Relaxed structures: Sc3InN4

The Sc and In atoms of Sc3InN4 were arranged in different patterns on the sites that they share. All patterns used one cell of 16 atoms with 8 of these sites, and the atoms and the lattice relaxed.

Sc3InN4 (Fmmm), relaxed in PBEsol (VASP):
{"group": "Fmmm", "cell": {"a": 6.369, "b": 9.079, "c": 12.792}, "sites": [["In", "8i", 0, 0, 0.3751], ["N", "8d", 0.25, 0, 0.25], ["N", "8g", 0.2423, 0, 0], ["N", "16m", 0, 0.2415, 0.1251], ["Sc", "8e", 0.25, 0.25, 0], ["Sc", "8f", 0.25, 0.25, 0.25], ["Sc", "8i", 0, 0, 0.1253]]}

Sc3InN4 (C2/c), relaxed in PBEsol (VASP):
{"group": "C2/c", "cell": {"a": 6.389, "b": 12.799, "c": 5.521, "beta": 125.11}, "sites": [["In", "4e", 0, 0.3149, 0.25], ["N", "8f", 0.2443, 0.0581, 0.7515], ["N", "8f", 0.2479, 0.1851, 0.2362], ["Sc", "4e", 0, 0.0618, 0.25], ["Sc", "4e", 0, 0.1871, 0.75], ["Sc", "4e", 0, 0.4376, 0.75]]}
